Relaxed structures: BaSr3Pd

The amount of Ag in BaSr3Pd was varied, by putting it in place of one Pd atom in cells of 40 and 20 atoms. In each cell the atoms and the lattice relaxed.

Ag substituting for Pd in BaSr3Pd (Pm-3m), 12.5% Ag, relaxed in r2SCAN:
{"group": "Pm-3m", "cell": {"a": 12.359}, "sites": [["Ag", "1a", 0, 0, 0], ["Ba", "8g", 0.25, 0.25, 0.25], ["Pd", "1b", 0.5, 0.5, 0.5], ["Pd", "3c", 0, 0.5, 0.5], ["Pd", "3d", 0, 0, 0.5], ["Sr", "6e", 0, 0, 0.2573], ["Sr", "6f", 0.2502, 0.5, 0.5], ["Sr", "12h", 0, 0.2509, 0.5]]}

Ag substituting for Pd in BaSr3Pd (Pm-3m), 12.5% Ag, relaxed in PBEsol:
{"group": "Pm-3m", "cell": {"a": 12.122}, "sites": [["Ag", "1a", 0, 0, 0], ["Ba", "8g", 0.2501, 0.2501, 0.2501], ["Pd", "1b", 0.5, 0.5, 0.5], ["Pd", "3c", 0, 0.5, 0.5], ["Pd", "3d", 0, 0, 0.5], ["Sr", "6e", 0, 0, 0.2569], ["Sr", "6f", 0.2501, 0.5, 0.5], ["Sr", "12h", 0, 0.2507, 0.5]]}

Ag substituting for Pd in BaSr3Pd (Pm-3m), 12.5% Ag, relaxed in r2SCAN+SOC:
{"group": "Pm-3m", "cell": {"a": 12.356}, "sites": [["Ag", "1a", 0, 0, 0], ["Ba", "8g", 0.2499, 0.2499, 0.2499], ["Pd", "1b", 0.5, 0.5, 0.5], ["Pd", "3c", 0, 0.5, 0.5], ["Pd", "3d", 0, 0, 0.5], ["Sr", "6e", 0, 0, 0.2573], ["Sr", "6f", 0.2502, 0.5, 0.5], ["Sr", "12h", 0, 0.2509, 0.5]]}

Ag substituting for Pd in BaSr3Pd (Pm-3m), 12.5% Ag, relaxed in HSE06:
{"group": "Pm-3m", "cell": {"a": 12.434}, "sites": [["Ag", "1a", 0, 0, 0], ["Ba", "8g", 0.2499, 0.2499, 0.2499], ["Pd", "1b", 0.5, 0.5, 0.5], ["Pd", "3c", 0, 0.5, 0.5], ["Pd", "3d", 0, 0, 0.5], ["Sr", "6e", 0, 0, 0.2581], ["Sr", "6f", 0.2502, 0.5, 0.5], ["Sr", "12h", 0, 0.2509, 0.5]]}

Ag substituting for Pd in BaSr3Pd (Pm-3m), 12.5% Ag, relaxed in HISS:
{"group": "Pm-3m", "cell": {"a": 12.475}, "sites": [["Ag", "1a", 0, 0, 0], ["Ba", "8g", 0.2499, 0.2499, 0.2499], ["Pd", "1b", 0.5, 0.5, 0.5], ["Pd", "3c", 0, 0.5, 0.5], ["Pd", "3d", 0, 0, 0.5], ["Sr", "6e", 0, 0, 0.2582], ["Sr", "6f", 0.2502, 0.5, 0.5], ["Sr", "12h", 0, 0.251, 0.5]]}

Ag substituting for Pd in BaSr3Pd (Pm-3m), 25% Ag, relaxed in r2SCAN:
{"group": "Im-3m", "cell": {"a": 12.401}, "sites": [["Ag", "2a", 0, 0, 0], ["Ba", "8c", 0.25, 0.25, 0.25], ["Pd", "6b", 0, 0, 0.5], ["Sr", "12d", 0, 0.25, 0.5], ["Sr", "12e", 0, 0, 0.2574]]}

Ag substituting for Pd in BaSr3Pd (Pm-3m), 25% Ag, relaxed in PBEsol:
{"group": "Im-3m", "cell": {"a": 12.166}, "sites": [["Ag", "2a", 0, 0, 0], ["Ba", "8c", 0.25, 0.25, 0.25], ["Pd", "6b", 0, 0, 0.5], ["Sr", "12d", 0, 0.25, 0.5], ["Sr", "12e", 0, 0, 0.257]]}

Ag substituting for Pd in BaSr3Pd (Pm-3m), 25% Ag, relaxed in r2SCAN+SOC:
{"group": "Im-3m", "cell": {"a": 12.401}, "sites": [["Ag", "2a", 0, 0, 0], ["Ba", "8c", 0.25, 0.25, 0.25], ["Pd", "6b", 0, 0, 0.5], ["Sr", "12d", 0, 0.25, 0.5], ["Sr", "12e", 0, 0, 0.2573]]}

Ag substituting for Pd in BaSr3Pd (Pm-3m), 25% Ag, relaxed in HSE06:
{"group": "Im-3m", "cell": {"a": 12.487}, "sites": [["Ag", "2a", 0, 0, 0], ["Ba", "8c", 0.25, 0.25, 0.25], ["Pd", "6b", 0, 0, 0.5], ["Sr", "12d", 0, 0.25, 0.5], ["Sr", "12e", 0, 0, 0.2583]]}

Ag substituting for Pd in BaSr3Pd (Pm-3m), 25% Ag, relaxed in HISS:
{"group": "Im-3m", "cell": {"a": 12.531}, "sites": [["Ag", "2a", 0, 0, 0], ["Ba", "8c", 0.25, 0.25, 0.25], ["Pd", "6b", 0, 0, 0.5], ["Sr", "12d", 0, 0.25, 0.5], ["Sr", "12e", 0, 0, 0.2584]]}
